Cubic SrPbCrNbO6 from first principles

SrPbCrNbO6 was modelled from SrSnCrNbO6 (F-43m) by replacing Sn by Pb.

The geometry is from PBE (VASP, 520 eV cutoff) under symmetry constraints. Single-point runs followed with the hybrid r2SCANh (VASP) and local-orbital PBE+U (SIESTA; U = 3.5 eV on Cr 3d).

Computing times, on virtual CPUs of a shared server
Method | k-points | One run
PBE (VASP) | 6×6×6 | not given
PBE+U (SIESTA) | 6×6×6 | 4.7 min on 4 CPUs
r2SCAN (VASP) | 6×6×6 | not given
r2SCANh (VASP) | 3×3×3 | not given
One run is the wall time to compute the 10-atom cell from scratch, at fixed geometry with those k-points, plus any analysis of its bands, orbitals and charges, which differs between methods.

A machine-learned potential finds that this structure, once disturbed, distorts and gains at least 6 meV per atom. The r2SCANh k-mesh misses a band edge, which was reached by a step of 0.14 eV along the PBE bands. Spin-orbit coupling is left out of the properties listed below, though the crystal holds Pb. The spins were started parallel, and another order may lie lower.

Property | PBE | r2SCANh | PBE+U
Band gap (eV) | 0.77 | 2.85 | 2.27
Formation energy (eV/atom) | −2.343 | n/a | n/a
Spin moment per atom (μB) | 0.30 | 0.30 | 0.30
Volume per atom (Å³) | 12.64 | n/a | n/a
Harmonic-mean electron mass (m_e) | 0.603 | n/a | n/a

In PBE the valence edge is mainly Cr d; the conduction edge is mainly Nb d and Cr d.

At 0 K, the machine-learned potential MACE-MPA-0 finds it unstable, with imaginary vibration at the zone centre (down to 122i cm⁻¹).

data_SrPbCrNbO6
_symmetry_space_group_name_H-M 'F-43m'
_symmetry_Int_Tables_number 216
_cell_length_a 7.966
_cell_length_b 7.966
_cell_length_c 7.966
_cell_angle_alpha 90
_cell_angle_beta 90
_cell_angle_gamma 90
loop_
_atom_site_label
_atom_site_fract_x
_atom_site_fract_y
_atom_site_fract_z
O1 0 0 0.2495
Cr1 0 0 0
Sr1 0.25 0.25 0.75
Nb1 0 0 0.5
Pb1 0.25 0.25 0.25